Relaxed structures: HfNiGe2

Films of HfNiGe2 with (100) faces were cut to different thicknesses. Each has the bulk's composition, and bare surfaces. Indices refer to the conventional cell of the ordered crystal (Pmn21). The in-plane lattice was held at the bulk's, and all atoms relaxed.

HfNiGe2 (Pmn21), relaxed in r2SCAN (VASP):
{"group": "Pmn2_1", "cell": {"a": 3.881, "b": 6.069, "c": 5.438}, "sites": [["Ge", "2a", 0, 0.4212, 0.1342], ["Ge", "2a", 0, 0.8364, 0.3351], ["Hf", "2a", 0, 0.8498, 0.8401], ["Ni", "2a", 0, 0.3515, 0.6906]]}

The (100) surface of HfNiGe2 (Pmn21), 3.9 Å film, relaxed in r2SCAN (VASP):
8
Lattice="6.0694 0 0 0 5.4382 0 0 0 14.9415" pbc="T T F"
Ge 4.41 2.605 6.09
Ge 1.44 5.084 6.231
Hf 0.861 2.188 7.009
Ni 3.214 1.001 7.451
Ni 2.856 3.72 7.49
Hf 5.209 4.907 7.933
Ge 4.629 2.365 8.71
Ge 1.66 5.324 8.851

The (100) surface of HfNiGe2 (Pmn21), 3.9 Å film, relaxed in PBEsol (VASP):
8
Lattice="5.968 0 0 0 5.3962 0 0 0 14.9415" pbc="T T F"
Ge 4.271 2.662 6.062
Ge 1.414 5.005 6.242
Hf 0.814 2.16 6.967
Ni 3.198 0.966 7.34
Ni 2.77 3.665 7.602
Hf 5.154 4.858 7.975
Ge 4.554 2.307 8.699
Ge 1.697 5.36 8.88

The (100) surface of HfNiGe2 (Pmn21), 5.8 Å film, relaxed in r2SCAN (VASP):
12
Lattice="6.0694 0 0 0 5.4382 0 0 0 16.883" pbc="T T F"
Ge 1.331 4.941 6.206
Ge 3.637 3.276 6.539
Ni 3.661 0.423 6.785
Hf 0.909 2.261 6.784
Ge 2.105 0.637 8.442
Ge 4.869 1.794 8.442
Ni 2.214 3.809 8.442
Hf 5.421 4.586 8.442
Ni 3.661 0.423 10.098
Hf 0.909 2.261 10.099
Ge 3.637 3.276 10.344
Ge 1.331 4.941 10.677

The (100) surface of HfNiGe2 (Pmn21), 7.8 Å film, relaxed in r2SCAN (VASP):
16
Lattice="6.0694 0 0 0 5.4382 0 0 0 18.8245" pbc="T T F"
Ge 1.273 4.773 6.269
Ge 3.521 3.411 6.473
Ni 3.419 0.53 6.747
Hf 1.05 2.067 6.781
Ge 4.913 1.829 8.224
Hf 5.425 4.636 8.349
Ni 2.04 3.775 8.5
Ge 2.325 0.733 8.735
Ge 3.745 3.452 10.09
Ni 4.03 1.056 10.324
Hf 0.645 1.916 10.476
Ge 1.156 4.548 10.6
Hf 5.02 4.787 12.044
Ni 2.65 3.249 12.078
Ge 2.548 0.692 12.352
Ge 4.796 2.054 12.556
